PbSi6C (P-42m)

This crystal was derived from SnSi6C (P-42m; itself made from Si by substitution) by replacing Sn by Pb.

How was it computed?
r2SCAN: meta-GGA DFT (VASP), gave the structure
MACE-MPA-0: machine-learned potential, relaxed for itself
LDA: plane-wave DFT (GPAW), relaxed for itself

Computing times, on virtual CPUs of a shared Intel Xeon server
Method | k-points | One run
r2SCAN (VASP) | 7×7×8 | not given
r2SCAN (GPAW) | 7×7×8 | 3.1 min on 4 CPUs
LDA (GPAW) | 7×7×8 | 2.1 min on 2 CPUs
rMGGAC (VASP) | 7×7×8 | not given
MS2 (GPAW) | 7×7×8 | 5.2 min on 2 CPUs
HSE06 (VASP) | 6×6×8 | not given
MACE-MPA-0 | n/a | under 1 s on 1 CPU
One run is the wall time to compute the 8-atom cell from scratch, at fixed geometry with those k-points, plus any analysis of its bands, orbitals and charges, which differs between methods. HSE06 (VASP) takes its exact exchange from every second k-point along each axis.

The formation energy's elemental references include diamond-cubic C. The density of states is a broadened average over interpolated bands, and can be 20% or more from the value at the Fermi level itself.

Where are the atoms?
The crystal is tetragonal (P-42m). Its primitive cell in JSON:
{"lattice_angstrom": [[5.3962, 0.0, 0.0], [0.0, 5.3962, 0.0], [0.0, 0.0, 5.1964]], "species": ["C", "Si", "Si", "Si", "Si", "Si", "Si", "Pb"], "fractional": [[0.0, 0.0, 0.0], [0.2079, 0.2079, 0.7618], [0.0, 0.5, 0.5], [0.7921, 0.2079, 0.2382], [0.7921, 0.7921, 0.7618], [0.5, 0.0, 0.5], [0.2079, 0.7921, 0.2382], [0.5, 0.5, 0.0]]}

What is known of its stability?
At 0 K, MACE-MPA-0 finds no imaginary vibration in a supercell of 64 atoms. In r2SCAN it is unstable against its elements.

What does the calculation predict?
Method | Formation energy (eV/atom) | Volume per atom (Å³) | Bulk modulus (GPa) | Density of states at E_F (states/eV per atom)
r2SCAN | 0.403 | 18.91 | n/a | 0.14
MACE-MPA-0 | 0.327 | 19.11 | 77 | n/a
LDA | 0.382 | 18.42 | n/a | 0.16

It has no band gap in r2SCAN. The tight-binding model GFN1-xTB disagrees on the density of states at E_F, giving 0.39 states/eV per atom.